Relaxed structures: Ca2PdAu

In Ca2PdAu, one Ca atom in 16 was replaced by Na or Cd. All runs used one cell of 32 atoms, in which the atoms and the lattice relaxed.

Ca2PdAu (P4/mmm), relaxed in r2SCAN (our DFT code):
{"group": "P4/mmm", "cell": {"a": 3.582, "c": 7.012}, "sites": [["Au", "1d", 0.5, 0.5, 0.5], ["Ca", "2g", 0, 0, 0.2436], ["Pd", "1c", 0.5, 0.5, 0]]}

Ca2PdAu (P4/mmm), relaxed in PBEsol (our DFT code):
{"group": "P4/mmm", "cell": {"a": 3.544, "c": 6.94}, "sites": [["Au", "1d", 0.5, 0.5, 0.5], ["Ca", "2g", 0, 0, 0.2433], ["Pd", "1c", 0.5, 0.5, 0]]}

Ca2PdAu (P4/mmm), relaxed in N12 (VASP):
{"group": "P4/mmm", "cell": {"a": 3.57, "c": 6.993}, "sites": [["Au", "1d", 0.5, 0.5, 0.5], ["Ca", "2g", 0, 0, 0.2424], ["Pd", "1c", 0.5, 0.5, 0]]}

Ca2PdAu (P4/mmm), relaxed in r2SCAN+D3(BJ)-ATM (our DFT code):
{"group": "P4/mmm", "cell": {"a": 3.555, "c": 6.993}, "sites": [["Au", "1d", 0.5, 0.5, 0.5], ["Ca", "2g", 0, 0, 0.2434], ["Pd", "1c", 0.5, 0.5, 0]]}

Ca2PdAu (P4/mmm), relaxed in HSE03 (our DFT code):
{"group": "P4/mmm", "cell": {"a": 3.622, "c": 7.087}, "sites": [["Au", "1d", 0.5, 0.5, 0.5], ["Ca", "2g", 0, 0, 0.2431], ["Pd", "1c", 0.5, 0.5, 0]]}

Ca2PdAu (P4/mmm), relaxed in HSE06 (our DFT code):
{"group": "P4/mmm", "cell": {"a": 3.622, "c": 7.083}, "sites": [["Au", "1d", 0.5, 0.5, 0.5], ["Ca", "2g", 0, 0, 0.2432], ["Pd", "1c", 0.5, 0.5, 0]]}

Na substituting for Ca in Ca2PdAu (P4/mmm), 1 in 16, relaxed in r2SCAN (our DFT code):
{"group": "I4mm", "cell": {"a": 10.089, "c": 14.071}, "sites": [["Au", "8d", 0, 0.2454, 0.2504], ["Au", "8d", 0, 0.2519, 0.7486], ["Ca", "2a", 0, 0, 0.1124], ["Ca", "2a", 0, 0, 0.3797], ["Ca", "2a", 0, 0, 0.6233], ["Ca", "4b", 0, 0.5, 0.123], ["Ca", "4b", 0, 0.5, 0.3786], ["Ca", "8c", 0.2458, 0.2458, 0.879], ["Ca", "8c", 0.2499, 0.2499, 0.1215], ["Na", "2a", 0, 0, 0.8767], ["Pd", "8d", 0, 0.2505, 0.4994], ["Pd", "8d", 0, 0.2574, 0.0022]]}

Na substituting for Ca in Ca2PdAu (P4/mmm), 1 in 16, relaxed in PBEsol (our DFT code):
{"group": "I4mm", "cell": {"a": 9.986, "c": 13.926}, "sites": [["Au", "8d", 0, 0.2451, 0.2503], ["Au", "8d", 0, 0.2516, 0.7485], ["Ca", "2a", 0, 0, 0.1125], ["Ca", "2a", 0, 0, 0.38], ["Ca", "2a", 0, 0, 0.6229], ["Ca", "4b", 0, 0.5, 0.1232], ["Ca", "4b", 0, 0.5, 0.3783], ["Ca", "8c", 0.246, 0.246, 0.8791], ["Ca", "8c", 0.25, 0.25, 0.1214], ["Na", "2a", 0, 0, 0.8773], ["Pd", "8d", 0, 0.2511, 0.4994], ["Pd", "8d", 0, 0.2581, 0.0025]]}

Na substituting for Ca in Ca2PdAu (P4/mmm), 1 in 16, relaxed in N12 (VASP):
{"group": "I4mm", "cell": {"a": 10.059, "c": 14.019}, "sites": [["Au", "8d", 0, 0.2473, 0.2503], ["Au", "8d", 0, 0.2537, 0.7486], ["Ca", "2a", 0, 0, 0.1139], ["Ca", "2a", 0, 0, 0.3796], ["Ca", "2a", 0, 0, 0.6234], ["Ca", "4b", 0, 0.5, 0.1218], ["Ca", "4b", 0, 0.5, 0.3796], ["Ca", "8c", 0.2466, 0.2466, 0.8792], ["Ca", "8c", 0.2499, 0.2499, 0.121], ["Na", "2a", 0, 0, 0.8767], ["Pd", "8d", 0, 0.2498, 0.4998], ["Pd", "8d", 0, 0.2556, 0.0021]]}

Na substituting for Ca in Ca2PdAu (P4/mmm), 1 in 16, relaxed in r2SCAN+D3(BJ)-ATM (our DFT code):
{"group": "I4mm", "cell": {"a": 10.019, "c": 14.007}, "sites": [["Au", "8d", 0, 0.2455, 0.2505], ["Au", "8d", 0, 0.2509, 0.7489], ["Ca", "2a", 0, 0, 0.1125], ["Ca", "2a", 0, 0, 0.3799], ["Ca", "2a", 0, 0, 0.6229], ["Ca", "4b", 0, 0.5, 0.123], ["Ca", "4b", 0, 0.5, 0.3786], ["Ca", "8c", 0.2458, 0.2458, 0.8792], ["Ca", "8c", 0.25, 0.25, 0.1214], ["Na", "2a", 0, 0, 0.8771], ["Pd", "8d", 0, 0.2506, 0.4992], ["Pd", "8d", 0, 0.2565, 0.0019]]}

Na substituting for Ca in Ca2PdAu (P4/mmm), 1 in 16, relaxed in HSE03 (our DFT code):
{"group": "I4mm", "cell": {"a": 10.201, "c": 14.223}, "sites": [["Au", "8d", 0, 0.2453, 0.2501], ["Au", "8d", 0, 0.2531, 0.7484], ["Ca", "2a", 0, 0, 0.112], ["Ca", "2a", 0, 0, 0.3798], ["Ca", "2a", 0, 0, 0.6235], ["Ca", "4b", 0, 0.5, 0.1226], ["Ca", "4b", 0, 0.5, 0.3789], ["Ca", "8c", 0.2458, 0.2458, 0.8793], ["Ca", "8c", 0.2499, 0.2499, 0.1213], ["Na", "2a", 0, 0, 0.8769], ["Pd", "8d", 0, 0.2502, 0.4995], ["Pd", "8d", 0, 0.258, 0.0026]]}

Na substituting for Ca in Ca2PdAu (P4/mmm), 1 in 16, relaxed in HSE06 (our DFT code):
{"group": "I4mm", "cell": {"a": 10.204, "c": 14.205}, "sites": [["Au", "8d", 0, 0.2451, 0.2501], ["Au", "8d", 0, 0.2533, 0.7484], ["Ca", "2a", 0, 0, 0.1119], ["Ca", "2a", 0, 0, 0.3799], ["Ca", "2a", 0, 0, 0.6235], ["Ca", "4b", 0, 0.5, 0.1226], ["Ca", "4b", 0, 0.5, 0.3789], ["Ca", "8c", 0.2458, 0.2458, 0.8793], ["Ca", "8c", 0.2499, 0.2499, 0.1213], ["Na", "2a", 0, 0, 0.8768], ["Pd", "8d", 0, 0.2502, 0.4996], ["Pd", "8d", 0, 0.258, 0.0026]]}

Cd substituting for Ca in Ca2PdAu (P4/mmm), 1 in 16, relaxed in r2SCAN (our DFT code):
{"group": "I4mm", "cell": {"a": 10.062, "c": 14.038}, "sites": [["Au", "8d", 0, 0.249, 0.7523], ["Au", "8d", 0, 0.2493, 0.2511], ["Ca", "2a", 0, 0, 0.1172], ["Ca", "2a", 0, 0, 0.3791], ["Ca", "2a", 0, 0, 0.6266], ["Ca", "4b", 0, 0.5, 0.1224], ["Ca", "4b", 0, 0.5, 0.3808], ["Ca", "8c", 0.2461, 0.2461, 0.8785], ["Ca", "8c", 0.2496, 0.2496, 0.1208], ["Cd", "2a", 0, 0, 0.8793], ["Pd", "8d", 0, 0.2403, 0.9956], ["Pd", "8d", 0, 0.2468, 0.4995]]}

Cd substituting for Ca in Ca2PdAu (P4/mmm), 1 in 16, relaxed in PBEsol (our DFT code):
{"group": "I4mm", "cell": {"a": 9.961, "c": 13.876}, "sites": [["Au", "8d", 0, 0.2475, 0.7529], ["Au", "8d", 0, 0.2494, 0.2509], ["Ca", "2a", 0, 0, 0.1171], ["Ca", "2a", 0, 0, 0.3789], ["Ca", "2a", 0, 0, 0.6258], ["Ca", "4b", 0, 0.5, 0.1224], ["Ca", "4b", 0, 0.5, 0.3804], ["Ca", "8c", 0.2466, 0.2466, 0.8786], ["Ca", "8c", 0.2497, 0.2497, 0.121], ["Cd", "2a", 0, 0, 0.8786], ["Pd", "8d", 0, 0.2408, 0.9956], ["Pd", "8d", 0, 0.2473, 0.4996]]}

Cd substituting for Ca in Ca2PdAu (P4/mmm), 1 in 16, relaxed in N12 (VASP):
{"group": "I4mm", "cell": {"a": 10.017, "c": 14.013}, "sites": [["Au", "8d", 0, 0.2483, 0.7521], ["Au", "8d", 0, 0.2492, 0.2508], ["Ca", "2a", 0, 0, 0.1166], ["Ca", "2a", 0, 0, 0.3799], ["Ca", "2a", 0, 0, 0.626], ["Ca", "4b", 0, 0.5, 0.1221], ["Ca", "4b", 0, 0.5, 0.3804], ["Ca", "8c", 0.2462, 0.2462, 0.8786], ["Ca", "8c", 0.2497, 0.2497, 0.1204], ["Cd", "2a", 0, 0, 0.8804], ["Pd", "8d", 0, 0.2428, 0.9964], ["Pd", "8d", 0, 0.2481, 0.4997]]}

Cd substituting for Ca in Ca2PdAu (P4/mmm), 1 in 16, relaxed in r2SCAN+D3(BJ)-ATM (our DFT code):
{"group": "I4mm", "cell": {"a": 9.995, "c": 13.982}, "sites": [["Au", "8d", 0, 0.2482, 0.7521], ["Au", "8d", 0, 0.2496, 0.2511], ["Ca", "2a", 0, 0, 0.1173], ["Ca", "2a", 0, 0, 0.379], ["Ca", "2a", 0, 0, 0.6257], ["Ca", "4b", 0, 0.5, 0.1223], ["Ca", "4b", 0, 0.5, 0.3807], ["Ca", "8c", 0.246, 0.246, 0.8786], ["Ca", "8c", 0.2497, 0.2497, 0.1209], ["Cd", "2a", 0, 0, 0.8793], ["Pd", "8d", 0, 0.2409, 0.9961], ["Pd", "8d", 0, 0.2473, 0.4993]]}

Cd substituting for Ca in Ca2PdAu (P4/mmm), 1 in 16, relaxed in HSE03 (our DFT code):
{"group": "I4mm", "cell": {"a": 10.161, "c": 14.202}, "sites": [["Au", "8d", 0, 0.2483, 0.7527], ["Au", "8d", 0, 0.2491, 0.2508], ["Ca", "2a", 0, 0, 0.1158], ["Ca", "2a", 0, 0, 0.3794], ["Ca", "2a", 0, 0, 0.6262], ["Ca", "4b", 0, 0.5, 0.1226], ["Ca", "4b", 0, 0.5, 0.3807], ["Ca", "8c", 0.246, 0.246, 0.8787], ["Ca", "8c", 0.2497, 0.2497, 0.1206], ["Cd", "2a", 0, 0, 0.8801], ["Pd", "8d", 0, 0.2416, 0.9957], ["Pd", "8d", 0, 0.2476, 0.4995]]}

Cd substituting for Ca in Ca2PdAu (P4/mmm), 1 in 16, relaxed in HSE06 (our DFT code):
{"group": "I4mm", "cell": {"a": 10.159, "c": 14.19}, "sites": [["Au", "8d", 0, 0.2481, 0.7529], ["Au", "8d", 0, 0.2492, 0.2507], ["Ca", "2a", 0, 0, 0.1158], ["Ca", "2a", 0, 0, 0.3794], ["Ca", "2a", 0, 0, 0.6261], ["Ca", "4b", 0, 0.5, 0.1226], ["Ca", "4b", 0, 0.5, 0.3808], ["Ca", "8c", 0.2461, 0.2461, 0.8788], ["Ca", "8c", 0.2497, 0.2497, 0.1206], ["Cd", "2a", 0, 0, 0.8798], ["Pd", "8d", 0, 0.2413, 0.9955], ["Pd", "8d", 0, 0.2475, 0.4995]]}
